RbGdMo2O8 (C2/c)

The starting structure is Materials Project mp-1209311.

VASP relaxed the atoms and the lattice in PBE+U, with PBE PAW potentials (O, Rb_sv, Mo_pv, Gd), a 520 eV cutoff, Gaussian smearing of 0.05 eV, U = 4.38 eV on Mo d, U = 6 eV on Gd f and 4×4×4 k-points along the computed cell's own vectors. The spins are collinear and spin–orbit coupling is left out, so no moment has an orbital part. An atom's moment is the part within a sphere round it, so the atoms' moments needn't add up to the cell's. In a test, a search of spin orders like the one below ended with antiparallel spins for three in four known antiferromagnets, and with parallel ones for seven in eight ferromagnets.

Computing times, on virtual CPUs of a shared Intel Xeon server
Method | k-points | Work | Runs | Total CPU time
PBE+U (VASP) | 4×4×4 | 1 cell of 24 atoms, relaxed | 3 | 7.6 h
A total includes any relaxation, mostly from another method's geometry, and further runs for band edges, spin states, other properties or references, whose cells and meshes can differ.

The PBE+U formation energy is against the pure elements, each relaxed by the same method but with no U on Mo. It includes the fitted corrections of Wang et al. (2021) that the Materials Project uses: −0.687 eV for each O and −3.202 eV for each Mo. In a test on known compounds, such values lay typically 0.05 eV per atom from measured enthalpies, and over 0.18 in one case of ten. It doesn't show whether the crystal is stable against other compounds.

Net spin moment of the 24-atom cell: PBE+U gives 14.00 μB
Formation energy: PBE+U gives −2.567 eV/atom
Volume: PBE+U gives 14.18 Å³ per atom

In PBE+U the state given has parallel spins, and a gap at the computed k-points. Its spins started with sizes of 1 μB on Mo and 7 μB on Gd. The crystal was first relaxed from a start with parallel spins, and one other pattern of signs was then tried at that geometry. The first state is the one given. The other had antiparallel spins that cancel, and lay within 1 meV per atom of Gd of it, above or below. So small a difference leaves the true order open. The relaxation kept the symmetry of the atoms and their starting spins. Any distortions of under 0.02 Å were then averaged out.

The crystal is monoclinic, C2/c (No. 15), with a = 10.894 Å, b = 10.516 Å, c = 7.887 Å, β = 131.1°. These and the sites are of the conventional cell, and the computed one has 24 atoms.

Element | Site | Position | Spin moment in PBE+U (μB)
O | 8f | 0.3135, 0.0778, 0.0731 | 0.00
O | 8f | 0.2741, 0.3468, 0.3745 | −0.01
O | 8f | 0.0230, 0.3927, 0.4677 | −0.01
O | 8f | 0.1352, 0.0771, 0.2018 | −0.01
Rb | 4e | 0, 0.1924, 3/4 | 0.00
Mo | 8f | 0.3079, 0.0015, 0.2647 | 0.00
Gd | 4e | 0, 0.2279, 1/4 | 6.84